Crystal record: TaV5 (P-3m1)

TaV5 was derived from NbV5 (P-3m1) by replacing Nb by Ta.

Structure relaxed by r2SCAN in our DFT code. Relaxed separately: the hybrid HSE06 (our DFT code).

Computing times, on virtual CPUs of a shared AMD EPYC server
Method | k-points | One run
r2SCAN (our DFT code) | 10×10×7 | 35 s on 1 CPU
r2SCAN+SOC (our DFT code) | 10×10×7 | 87 s on 1 CPU
HSE06 (our DFT code) | 8×8×6 | 38 s on 4 CPUs
One run is the wall time to compute the 6-atom cell from scratch, at fixed geometry with those k-points, plus any analysis of its bands, orbitals and charges, which differs between methods.

The plasma energy is the unscreened one, from the bands' slopes on the Fermi surface, which was sampled on a fine grid of its own, and not on the k-mesh. It is not the plasmon's energy, which is shifted by transitions between bands. Among metals that have been measured, Drude fits to optical data mostly come within 10% of such values for simple and noble metals. They are up to about 40% lower for transition metals and their compounds, and lower still for strongly correlated ones. The mean over directions is a root mean square. Spin-orbit coupling can matter with Ta: in tests on metals with 5d elements, it lowered the plasma energy by 5% typically and 17% at most. The product ρλ of resistivity and mean free path follows from the Fermi surface alone, which was sampled on a fine grid of its own, and not on the k-mesh. It assumes one mean free path λ for all electrons, and gives neither ρ nor λ by itself. The smaller it is, the less resistivity a thin film's or wire's surfaces add. As a guide to real films it is rough: among metals that have been measured, fits to resistivity against thickness match it for some, and are larger for most, at times tenfold. The mean over directions is a harmonic one. Spin-orbit coupling can matter with Ta: in tests on W and Pt, it raised ρλ by 10 to 25%. HSE06 tends to make a metal's bands too wide and its moments too large, so a GGA is often nearer to measurement.

data_TaV5
_symmetry_space_group_name_H-M 'P-3m1'
_symmetry_Int_Tables_number 164
_cell_length_a 4.297
_cell_length_b 4.297
_cell_length_c 5.291
_cell_angle_alpha 90
_cell_angle_beta 90
_cell_angle_gamma 120
loop_
_atom_site_label
_atom_site_fract_x
_atom_site_fract_y
_atom_site_fract_z
V1 0 0 0.5
V2 0.3333 0.6667 0.1808
V3 0.6667 0.3333 0.3374
Ta1 0 0 0

Property | r2SCAN | HSE06
Formation energy (eV/atom) | 0.035 | 0.043
Volume per atom (Å³) | 14.10 | 13.93
Drude plasma energy (mean over directions), in eV | 6.03 | n/a
Resistivity times mean free path, ρλ (mean over directions), in 10⁻¹⁶ Ω m² | 5.29 | n/a

It has no band gap in r2SCAN, and the states at the Fermi level are mainly V d. It has none in HSE06 either. TM in the program VASP has no result, as its relaxation didn't settle in 14 steps.

At 0 K, r2SCAN finds no imaginary vibration in a supercell of 192 atoms. In r2SCAN it is unstable against its elements.